Relaxed structures: Mo3Al

In Mo3Al, every Mo atom was replaced by Cu or Ru. Each began in the structure of Mo3Al, and the atoms and the lattice relaxed within its symmetry.

Cu3Al (Pm-3n), relaxed in PBEsol (our DFT code):
{"group": "Pm-3n", "cell": {"a": 4.596}, "sites": [["Al", "2a", 0, 0, 0], ["Cu", "6c", 0, 0.5, 0.25]]}

Cu3Al (Pm-3n), relaxed in AM05 (Quantum ESPRESSO):
{"group": "Pm-3n", "cell": {"a": 4.592}, "sites": [["Al", "2a", 0, 0, 0], ["Cu", "6c", 0, 0.5, 0.25]]}

Ru3Al (Pm-3n), unstable to distortion according to a learned potential, relaxed in PBEsol (our DFT code):
{"group": "Pm-3n", "cell": {"a": 4.789}, "sites": [["Al", "2a", 0, 0, 0], ["Ru", "6c", 0, 0.5, 0.25]]}

Ru3Al (Pm-3n), unstable to distortion according to a learned potential, relaxed in AM05 (Quantum ESPRESSO):
{"group": "Pm-3n", "cell": {"a": 4.781}, "sites": [["Al", "2a", 0, 0, 0], ["Ru", "6c", 0, 0.5, 0.25]]}

Ru3Al (Pm-3n), unstable to distortion according to a learned potential, relaxed in r2SCAN (our DFT code):
{"group": "Pm-3n", "cell": {"a": 4.806}, "sites": [["Al", "2a", 0, 0, 0], ["Ru", "6c", 0, 0.5, 0.25]]}

Cu3Al (Pm-3n), held on the lattice of Mo3Al, relaxed in PBEsol (our DFT code):
{"group": "Pm-3n", "cell": {"a": 4.92}, "sites": [["Al", "2a", 0, 0, 0], ["Cu", "6c", 0, 0.5, 0.25]]}

Cu3Al (Pm-3n), held on the lattice of Mo3Al, relaxed in AM05 (Quantum ESPRESSO):
{"group": "Pm-3n", "cell": {"a": 4.915}, "sites": [["Al", "2a", 0, 0, 0], ["Cu", "6c", 0, 0.5, 0.25]]}

Cu3Al (Pm-3n), held on the lattice of Mo3Al, relaxed in r2SCAN (our DFT code):
{"group": "Pm-3n", "cell": {"a": 4.946}, "sites": [["Al", "2a", 0, 0, 0], ["Cu", "6c", 0, 0.5, 0.25]]}
